Relaxed structures: Ta7Nb

Films of Ta7Nb with (100) faces were cut to different thicknesses. Each has the bulk's composition, and bare surfaces. Indices refer to the conventional cell of the ordered crystal (I4/mmm). On the cubic axes of the simpler crystal in which Nb and Ta aren't told apart, (100) is of the type {110}. The in-plane lattice was held at the bulk's, and all atoms relaxed.

The (100) surface of Ta7Nb (I4/mmm), 4.6 Å film, relaxed in r2SCAN:
16
Lattice="13.2092 0 0 0 4.6738 0 0 0 15.3188" pbc="T T F"
Nb 0 2.337 6.521
Ta 1.65 0 6.593
Ta 4.97 0 6.625
Ta 8.239 0 6.625
Ta 11.559 0 6.593
Ta 3.339 2.337 6.584
Ta 6.605 2.337 6.579
Ta 9.87 2.337 6.584
Ta 0 0 8.74
Ta 3.265 0 8.735
Ta 9.944 0 8.735
Ta 1.635 2.337 8.694
Ta 4.954 2.337 8.726
Ta 8.255 2.337 8.726
Ta 11.575 2.337 8.694
Nb 6.605 0 8.797

The (100) surface of Ta7Nb (I4/mmm), 4.6 Å film, relaxed in PBEsol:
16
Lattice="13.1253 0 0 0 4.6377 0 0 0 15.3188" pbc="T T F"
Ta 1.639 0 6.595
Ta 4.934 0 6.624
Ta 8.191 0 6.624
Ta 11.486 0 6.595
Nb 0 2.319 6.552
Ta 3.309 2.319 6.593
Ta 6.563 2.319 6.589
Ta 9.817 2.319 6.593
Ta 0 0 8.729
Ta 3.254 0 8.726
Ta 9.871 0 8.726
Ta 1.629 2.319 8.695
Ta 4.924 2.319 8.724
Ta 8.202 2.319 8.724
Ta 11.497 2.319 8.695
Nb 6.563 0 8.767

The (100) surface of Ta7Nb (I4/mmm), 7.0 Å film, relaxed in r2SCAN:
24
Lattice="13.2092 0 0 0 4.6738 0 0 0 17.6377" pbc="T T F"
Nb 0 2.337 6.505
Ta 6.605 2.337 6.531
Ta 1.637 0 6.577
Ta 4.955 0 6.575
Ta 8.255 0 6.575
Ta 11.572 0 6.577
Ta 3.328 2.337 6.562
Ta 9.881 2.337 6.562
Ta 0 0 8.819
Ta 3.287 0 8.819
Nb 6.605 0 8.819
Ta 9.923 0 8.819
Ta 1.648 2.337 8.819
Ta 4.959 2.337 8.819
Ta 8.25 2.337 8.819
Ta 11.562 2.337 8.819
Ta 1.637 0 11.061
Ta 4.955 0 11.063
Ta 8.255 0 11.063
Ta 11.572 0 11.061
Nb 0 2.337 11.132
Ta 3.328 2.337 11.075
Ta 6.605 2.337 11.106
Ta 9.881 2.337 11.075

The (100) surface of Ta7Nb (I4/mmm), 7.0 Å film, relaxed in PBEsol:
24
Lattice="13.1253 0 0 0 4.6377 0 0 0 17.6377" pbc="T T F"
Nb 0 2.319 6.537
Ta 6.563 2.319 6.55
Ta 1.63 0 6.582
Ta 4.925 0 6.586
Ta 8.2 0 6.586
Ta 11.495 0 6.582
Ta 3.301 2.319 6.58
Ta 9.824 2.319 6.58
Ta 0 0 8.819
Ta 3.269 0 8.819
Nb 6.563 0 8.819
Ta 9.857 0 8.819
Ta 1.636 2.319 8.819
Ta 4.928 2.319 8.819
Ta 8.197 2.319 8.819
Ta 11.489 2.319 8.819
Ta 1.63 0 11.055
Ta 4.925 0 11.052
Ta 8.2 0 11.052
Ta 11.495 0 11.055
Nb 0 2.319 11.101
Ta 3.301 2.319 11.058
Ta 6.563 2.319 11.088
Ta 9.824 2.319 11.058

The (100) surface of Ta7Nb (I4/mmm), 9.3 Å film, relaxed in r2SCAN:
32
Lattice="13.2092 0 0 0 4.6738 0 0 0 19.9565" pbc="T T F"
Nb 0 2.337 6.548
Ta 1.651 0 6.58
Ta 4.963 0 6.597
Ta 8.247 0 6.597
Ta 11.558 0 6.58
Ta 3.332 2.337 6.598
Ta 6.605 2.337 6.551
Ta 9.878 2.337 6.598
Ta 0 0 8.795
Ta 3.287 0 8.813
Nb 6.605 0 8.82
Ta 9.923 0 8.813
Ta 1.641 2.337 8.802
Ta 4.965 2.337 8.814
Ta 8.244 2.337 8.814
Ta 11.568 2.337 8.802
Ta 1.64 0 11.143
Ta 11.57 0 11.143
Nb 0 2.337 11.136
Ta 3.318 2.337 11.143
Ta 9.891 2.337 11.143
Ta 4.963 0 11.155
Ta 8.246 0 11.155
Ta 6.605 2.337 11.161
Ta 0 0 13.406
Ta 3.273 0 13.358
Nb 6.605 0 13.408
Ta 9.936 0 13.358
Ta 1.642 2.337 13.36
Ta 4.953 2.337 13.377
Ta 8.256 2.337 13.377
Ta 11.567 2.337 13.36

The (100) surface of Ta7Nb (I4/mmm), 9.3 Å film, relaxed in PBEsol:
32
Lattice="13.1253 0 0 0 4.6377 0 0 0 19.9565" pbc="T T F"
Ta 1.641 0 6.599
Ta 4.933 0 6.617
Ta 8.193 0 6.617
Ta 11.485 0 6.599
Nb 0 2.319 6.576
Ta 3.304 2.319 6.617
Ta 6.563 2.319 6.574
Ta 9.821 2.319 6.617
Ta 0 0 8.804
Ta 3.267 0 8.822
Nb 6.563 0 8.829
Ta 9.858 0 8.822
Ta 1.632 2.319 8.813
Ta 4.932 2.319 8.821
Ta 8.193 2.319 8.821
Ta 11.493 2.319 8.813
Ta 1.631 0 11.135
Ta 4.93 0 11.143
Ta 8.195 0 11.143
Ta 11.494 0 11.135
Nb 0 2.319 11.128
Ta 3.295 2.319 11.135
Ta 9.83 2.319 11.135
Ta 6.563 2.319 11.153
Ta 3.259 0 13.339
Ta 9.867 0 13.339
Ta 1.63 2.319 13.34
Ta 11.495 2.319 13.34
Ta 0 0 13.382
Nb 6.563 0 13.38
Ta 4.922 2.319 13.358
Ta 8.203 2.319 13.358

The (100) surface of Ta7Nb (I4/mmm), 11.6 Å film, relaxed in r2SCAN:
40
Lattice="13.2092 0 0 0 4.6738 0 0 0 22.2753" pbc="T T F"
Nb 0 2.337 6.546
Ta 6.605 2.337 6.542
Ta 1.644 0 6.574
Ta 4.96 0 6.587
Ta 8.249 0 6.587
Ta 11.565 0 6.574
Ta 3.331 2.337 6.59
Ta 9.879 2.337 6.59
Ta 0 0 8.798
Ta 3.284 0 8.803
Nb 6.605 0 8.815
Ta 9.925 0 8.803
Ta 1.644 2.337 8.803
Ta 4.961 2.337 8.801
Ta 8.248 2.337 8.801
Ta 11.565 2.337 8.803
Ta 1.644 0 11.138
Ta 4.957 0 11.138
Ta 8.253 0 11.138
Ta 11.565 0 11.138
Nb 0 2.337 11.138
Ta 3.32 2.337 11.138
Ta 6.605 2.337 11.138
Ta 9.889 2.337 11.138
Ta 0 0 13.478
Ta 3.284 0 13.473
Nb 6.605 0 13.46
Ta 9.925 0 13.473
Ta 1.644 2.337 13.472
Ta 4.961 2.337 13.474
Ta 8.248 2.337 13.474
Ta 11.565 2.337 13.472
Ta 1.644 0 15.702
Ta 4.96 0 15.689
Ta 8.249 0 15.689
Ta 11.565 0 15.702
Nb 0 2.337 15.73
Ta 3.331 2.337 15.685
Ta 6.605 2.337 15.733
Ta 9.879 2.337 15.685

The (100) surface of Ta7Nb (I4/mmm), 11.6 Å film, relaxed in PBEsol:
40
Lattice="13.1253 0 0 0 4.6377 0 0 0 22.2753" pbc="T T F"
Ta 1.634 0 6.597
Ta 4.929 0 6.61
Ta 8.197 0 6.61
Ta 11.491 0 6.597
Nb 0 2.319 6.575
Ta 3.304 2.319 6.613
Ta 6.563 2.319 6.571
Ta 9.822 2.319 6.613
Ta 0 0 8.813
Ta 3.266 0 8.82
Nb 6.563 0 8.829
Ta 9.859 0 8.82
Ta 1.633 2.319 8.82
Ta 4.93 2.319 8.817
Ta 8.196 2.319 8.817
Ta 11.492 2.319 8.82
Ta 1.635 0 11.138
Ta 4.924 0 11.138
Ta 8.201 0 11.138
Ta 11.491 0 11.138
Nb 0 2.319 11.138
Ta 3.298 2.319 11.138
Ta 6.563 2.319 11.138
Ta 9.827 2.319 11.138
Nb 6.563 0 13.447
Ta 0 0 13.462
Ta 3.266 0 13.456
Ta 9.859 0 13.456
Ta 1.633 2.319 13.456
Ta 4.93 2.319 13.459
Ta 8.196 2.319 13.459
Ta 11.492 2.319 13.456
Ta 1.634 0 15.678
Ta 4.929 0 15.666
Ta 8.197 0 15.666
Ta 11.491 0 15.678
Nb 0 2.319 15.7
Ta 3.304 2.319 15.662
Ta 6.563 2.319 15.704
Ta 9.822 2.319 15.662
